Relaxed structures: V2H

Biaxial strain was applied to V2H in the (001) plane. Positive strain is tensile. The atoms and the rest of the lattice relaxed, so that the only stress is the imposed one.

V2H (C2/m), relaxed in PBEsol (Quantum ESPRESSO):
{"group": "C2/m", "cell": {"a": 4.38, "b": 2.919, "c": 4.402, "beta": 97.19}, "sites": [["H", "2a", 0, 0, 0], ["V", "4i", 0.2291, 0.5, 0.268]]}

V2H (C2/m), +1% biaxial strain in the (001) plane, relaxed in PBEsol (Quantum ESPRESSO):
{"group": "C2/m", "cell": {"a": 4.424, "b": 2.948, "c": 4.359, "beta": 97.35}, "sites": [["H", "2a", 0, 0, 0], ["V", "4i", 0.2303, 0.5, 0.2684]]}

V2H (C2/m), +2% biaxial strain in the (001) plane, relaxed in PBEsol (Quantum ESPRESSO):
{"group": "C2/m", "cell": {"a": 4.467, "b": 2.978, "c": 4.32, "beta": 97.4}, "sites": [["H", "2a", 0, 0, 0], ["V", "4i", 0.2311, 0.5, 0.2687]]}

V2H (C2/m), +3% biaxial strain in the (001) plane, relaxed in PBEsol (Quantum ESPRESSO):
{"group": "C2/m", "cell": {"a": 4.511, "b": 3.007, "c": 4.285, "beta": 97.44}, "sites": [["H", "2a", 0, 0, 0], ["V", "4i", 0.2318, 0.5, 0.269]]}

V2H (C2/m), +3% biaxial strain in the (001) plane, other dimensions held, relaxed in PBEsol (Quantum ESPRESSO):
{"group": "C2/m", "cell": {"a": 4.511, "b": 3.007, "c": 4.404, "beta": 97.41}, "sites": [["H", "2a", 0, 0, 0], ["V", "4i", 0.2313, 0.5, 0.2692]]}
